Relaxed structures: SiGe

One point defect at a time was put into SiGe: Si vacancy (site 3 of 4); Si vacancy (site 4 of 4); Ge vacancy (site 2 of 4). The perfect cell has 32 atoms. Its lattice was held, and the atoms relaxed.

A neutral Si vacancy (site 3 of 4) in SiGe (P1), 32-atom cell, relaxed in PBE (GPAW):
31
Lattice="6.3444 1.986 6.4352 7.1536 -5.9726 -0.0356 0.7969 7.9537 -6.4664" pbc="T T T"
Ge 7.067 1.983 -5.686
Si 6.841 3.997 -4.262
Ge 4.372 3.983 -3.776
Ge 4.38 7.892 -3.758
Si 3.445 5.944 -2.701
Si 3.601 2.059 -2.517
Si 8.205 0.043 -2.427
Si 8.274 4.014 -2.351
Si 1.243 2.119 -2.157
Ge 8.011 2.024 -0.948
Ge 7.997 5.982 -0.881
Ge 8.416 -1.754 -0.777
Ge 4.236 -2.07 -0.497
Ge 11.267 3.938 -0.483
Ge 10.861 -0.25 -0.33
Ge 4.039 2.161 -0.063
Si 3.099 -0.042 0.343
Si 10.075 1.971 0.317
Si 10.131 5.929 0.317
Ge 6.412 -1.964 0.794
Ge 6.071 5.871 0.768
Ge 6.317 1.989 0.885
Si 13.068 1.96 2.133
Si 6.047 -0.023 2.269
Si 6.16 3.978 2.321
Ge 10.815 -2.16 2.364
Ge 10.639 2.016 2.69
Si 9.895 -0.123 3.586
Si 9.87 -3.999 3.658
Si 7.52 0.01 4.148
Ge 7.334 2.017 5.603

A neutral Si vacancy (site 4 of 4) in SiGe (P1), 32-atom cell, spin-polarized, relaxed in PBE (GPAW):
31
Lattice="6.3444 1.986 6.4352 7.1536 -5.9726 -0.0356 0.7969 7.9537 -6.4664" pbc="T T T"
Ge 7.069 1.975 -5.623
Si 6.844 3.996 -4.252
Si 6.855 0.001 -4.182
Ge 4.38 4.014 -3.872
Ge 4.307 7.919 -3.908
Si 3.587 1.983 -2.731
Si 3.538 5.966 -2.695
Si 8.319 -0.003 -2.289
Si 8.295 3.957 -2.327
Ge 8.05 5.936 -0.893
Ge 4.21 -2.036 -0.844
Ge 8.146 -1.977 -0.835
Ge 8.1 1.979 -0.844
Ge 4.103 2.049 -0.362
Ge 11.251 3.896 -0.394
Ge 4.159 5.976 -0.364
Si 3.057 -0.085 0.158
Si 10.207 6.001 0.181
Si 10.172 -1.922 0.491
Si 10.145 1.917 0.478
Ge 6.222 -2.015 0.715
Ge 6.262 2.014 0.835
Ge 6.291 5.961 0.881
Si 5.973 -0.029 2.154
Si 6.038 3.979 2.301
Ge 10.756 -1.797 2.917
Ge 10.749 1.797 2.879
Si 9.897 -3.982 3.709
Si 7.546 4.011 4.149
Si 7.081 -0.016 4.233
Ge 7.23 2.012 5.538

A neutral Ge vacancy (site 2 of 4) in SiGe (P1), 32-atom cell, relaxed in PBE (GPAW):
31
Lattice="6.3444 1.986 6.4352 7.1536 -5.9726 -0.0356 0.7969 7.9537 -6.4664" pbc="T T T"
Ge 7.005 1.803 -5.626
Si 6.786 3.882 -4.237
Ge 4.31 3.965 -3.829
Ge 4.314 7.98 -3.803
Si 3.539 1.975 -2.713
Si 3.549 5.966 -2.705
Si 8.309 -0.042 -2.292
Si 8.246 3.972 -2.338
Si 1.158 2.037 -2.213
Ge 7.624 5.95 -0.962
Ge 8.181 1.968 -0.865
Ge 8.212 -1.956 -0.775
Ge 4.662 5.959 -0.538
Ge 4.025 -2.051 -0.389
Ge 4.238 1.975 -0.418
Ge 11.185 4.014 -0.423
Si 3.008 0.023 0.328
Si 10.371 1.858 0.26
Si 3.27 4.061 0.325
Si 9.861 5.942 0.327
Ge 6.243 -2.013 0.814
Ge 6.359 2.189 0.872
Si 5.983 0.081 2.218
Si 13.14 1.631 2.296
Si 6.041 4.356 2.353
Ge 10.754 -1.949 2.665
Ge 10.69 1.921 2.657
Si 9.85 -3.943 3.703
Si 9.775 -0.031 3.726
Si 7.391 -0.013 4.135
Ge 7.219 1.979 5.592
